Crystal record: CrPt2Cd (P4/mmm)

This crystal was built from CrPt2Ag (P4/mmm) by replacing Ag by Cd.

How was it computed?
r2SCAN: meta-GGA DFT, gave the structure
HSE06: hybrid DFT, relaxed for itself
PBEsol: plane-wave DFT, relaxed for itself

Computing times, on virtual CPUs of a shared AMD EPYC server
Method | k-points | One run
r2SCAN | 10×10×10 | 95 s on 2 CPUs
PBEsol | 10×10×10 | 90 s on 1 CPU
r2SCAN (second run) | 10×10×10 | 54 s on 2 CPUs
HSE06 | 8×8×8 | 64 s on 16 CPUs
PBEsol+DMFT (w2dynamics) | 18×18×8 | not given
One run is the wall time to compute the 8-atom cell from scratch, at fixed geometry with those k-points, plus any analysis of its bands, orbitals and charges, which differs between methods. DMFT's k-points and times are for primitive cells, which can have fewer atoms, and one run covers its bands and all the iterations of its loop.

r2SCAN tends to overstate a metal's moments. HSE06 tends to make a metal's bands too wide and its moments too large, so a GGA is often nearer to measurement. The density of states is a broadened average over interpolated bands, and can be 20% or more from the value at the Fermi level itself. Bulk CrPt2Cd was computed with one antiparallel order, which can lower its symmetry. At its relaxed geometry under PBEsol, the parallel order ends about 205 meV per magnetic atom higher, and no other order was tried. That test may not hold for r2SCAN, which finds much larger moments.

Where are the atoms?
The crystal is tetragonal (P4/mmm). Its 8-atom cell in fractional coordinates:
a, b, c = 4.027, 4.027, 8.245 Å; α, β, γ = 75.87°, 75.87°, 90°
Cr 0 0 0
Cr 0.5 0.5 0
Cd 0.25 0.25 0.5
Cd 0.75 0.75 0.5
Pt 0.6143 0.1143 0.7714
Pt 0.8857 0.3857 0.2286
Pt 0.1143 0.6143 0.7714
Pt 0.3857 0.8857 0.2286

What does the calculation predict?
Property | Method and value
Formation energy (eV/atom) | r2SCAN gives −0.398, HSE06 gives −0.447, PBEsol gives −0.286
Volume per atom (Å³) | r2SCAN gives 15.68, HSE06 gives 15.83, PBEsol gives 15.07
Bulk modulus (GPa) | r2SCAN gives 170, PBEsol gives 188
Density of states within 0.4 eV of E_F (states/eV per atom) | r2SCAN gives 0.67, HSE06 gives 0.51, PBEsol gives 0.70

It has no band gap in r2SCAN, and the states at the Fermi level are mainly Cr d and Pt d. It has none in HSE06 either. Dynamical mean-field theory (PBEsol+DMFT in w2dynamics; U = 4.5 eV and J = 0.7 eV on Cr d) describes the paramagnet at 600 K. Such results depend on U and J. The paramagnet is a bad metal, in which d electrons of Cr scatter too strongly to form quasiparticles, so it has no mass enhancement. It has unscreened d moments of up to 3.5 μB.

What is known of its stability?
At 0 K, PBEsol finds no imaginary vibration at the zone centre, though the machine-learned potential SevenNet-l3i5 finds it unstable, with imaginary vibration in a supercell of 32 atoms (down to 79i cm⁻¹).